Computed properties of Ce4Cu4O4TeS3 (I4mm)

Ce4Cu4O4TeS3 was modelled from CeCuOTe (P4/nmm) by replacing 75% of the Te by S in an ordered pattern.

How was it computed?
VASP relaxed the cell in PBEsol, with PBE PAW potentials (O, S, Cu, Te, Ce), a 520 eV cutoff, Gaussian smearing of 0.1 eV. A copy was also relaxed with the machine-learned potential SevenNet-0.

Computing times, on virtual CPUs of a shared Intel Xeon server
Method | k-points | One run
PBEsol (VASP) | 6×6×6 | 8 min on 16 CPUs
HSE06 (VASP) | 3×3×3 | 73 min on 16 CPUs
SevenNet-0 | n/a | under 1 s on 1 CPU
One run is the wall time to compute the 16-atom cell from scratch, at fixed geometry with those k-points, plus any analysis of its bands, orbitals and charges, which differs between methods.

The formation energy's elemental references include the S8 molecule. The spins were started parallel, and another order may lie lower.

Where are the atoms?
{"space_group": "I4mm (No. 107)", "abc_angstrom": [5.526, 5.526, 17.019], "angles": [90, 90, 90], "sites": [["O", "8c", 0.2506, 0.2506, 0.0038], ["Cu", "8c", 0.2305, 0.2305, 0.2427], ["S", "4b", 0, 0.5, 0.1636], ["S", "2a", 0, 0, 0.3366], ["Te", "2a", 0, 0, 0.8322], ["Ce", "4b", 0, 0.5, 0.4315], ["Ce", "2a", 0, 0, 0.5784], ["Ce", "2a", 0, 0, 0.0767]]}

What does the calculation predict?
Property | Method and value
Formation energy (eV/atom) | PBEsol gives −1.932, SevenNet-0 gives −1.937
Spin moment per atom (μB) | PBEsol gives 0.25
Volume per atom (Å³) | PBEsol gives 16.24, SevenNet-0 gives 16.86
Bulk modulus (GPa) | SevenNet-0 gives 76

It has no band gap in PBEsol.

What is known of its stability?
At 0 K, SevenNet-0 finds it unstable, with imaginary vibration in a supercell of 64 atoms (down to 44i cm⁻¹). Its PBEsol energy of mixing from CeCuOTe and CeCuOS in the P4/nmm structure is +15 meV/atom.